Relaxed structures: Ni3Fe

In Ni3Fe, every Ni atom was replaced by Co or Pd. Each began in the structure of Ni3Fe, and the atoms and the lattice relaxed within its symmetry.

Co3Fe (Pm-3m), spin-polarized, relaxed in PBE (GPAW):
{"group": "Pm-3m", "cell": {"a": 3.553}, "sites": [["Co", "3c", 0, 0.5, 0.5], ["Fe", "1a", 0, 0, 0]]}

Pd3Fe (Pm-3m), held on the lattice of Ni3Fe, spin-polarized, relaxed in PBE (GPAW):
{"group": "Pm-3m", "cell": {"a": 3.546}, "sites": [["Fe", "1a", 0, 0, 0], ["Pd", "3c", 0, 0.5, 0.5]]}
